Crystal record: Nb8Co2PdSb4 (I-42m)

The starting structure is Materials Project mp-1220498.

VASP relaxed the atoms and the lattice in PBE, with PBE PAW potentials (Co, Nb_pv, Pd, Sb), a 520 eV cutoff, Gaussian smearing of 0.1 eV and 6×6×6 k-points along the computed cell's own vectors. The spins are collinear and spin–orbit coupling is left out, so no moment has an orbital part. An atom's moment is the part within a sphere round it, so the atoms' moments needn't add up to the cell's.

Computing times, on virtual CPUs of a shared Intel Xeon server
Method | k-points | Work | Runs | Total CPU time
PBE (VASP) | 6×6×6 | 1 cell of 15 atoms, relaxed | 4 | 2.8 h
A total includes any relaxation, mostly from another method's geometry, and further runs for band edges, spin states, other properties or references, whose cells and meshes can differ.

The PBE formation energy is against the pure elements, each relaxed by the same method, and has no fitted corrections. In a test on known compounds, such values lay typically 0.05 eV per atom from measured enthalpies, and over 0.18 in one case of ten. It doesn't show whether the crystal is stable against other compounds.

The crystal is tetragonal (I-42m). Its 15-atom cell in JSON:
{"lattice_angstrom": [[-5.2823, 5.2823, 2.4725], [5.2823, -5.2823, 2.4725], [5.2823, 5.2823, -2.4725]], "species": ["Co", "Co", "Nb", "Nb", "Nb", "Nb", "Nb", "Nb", "Nb", "Nb", "Pd", "Sb", "Sb", "Sb", "Sb"], "fractional": [[0.0, 0.5, 0.5], [0.5, 0.0, 0.5], [0.4445, 0.661, 0.6235], [0.0374, 0.821, 0.3765], [0.5555, 0.179, 0.2164], [0.9626, 0.339, 0.7836], [0.339, 0.9626, 0.7836], [0.179, 0.5555, 0.2164], [0.821, 0.0374, 0.3765], [0.661, 0.4445, 0.6235], [0.5, 0.5, 0.0], [0.9303, 0.6287, 0.0], [0.6287, 0.9303, 0.0], [0.0697, 0.0697, 0.6984], [0.3713, 0.3713, 0.3016]]}

Spin moments in μB, in the same order of atoms:
PBE: 0.00 0.00 0.00 0.00 0.00 0.00 0.00 0.00 0.00 0.00 0.00 0.00 0.00 0.00 0.00

Net spin moment of the 15-atom cell: PBE gives 0.00 μB
Formation energy: PBE gives −0.288 eV/atom
Volume: PBE gives 18.40 Å³ per atom

In PBE the state given has no atom with a moment of 0.1 μB or more, and no gap or one of under 0.1 eV. Its spins started with sizes of 2.5 μB on Co. The crystal was first relaxed from a start with parallel spins, and one other pattern of signs was then tried at that geometry. That ended with much the same moments as the first. An order that wasn't tried may lie lower. The relaxation kept the symmetry of the atoms and their starting spins. Any distortions of under 0.02 Å were then averaged out.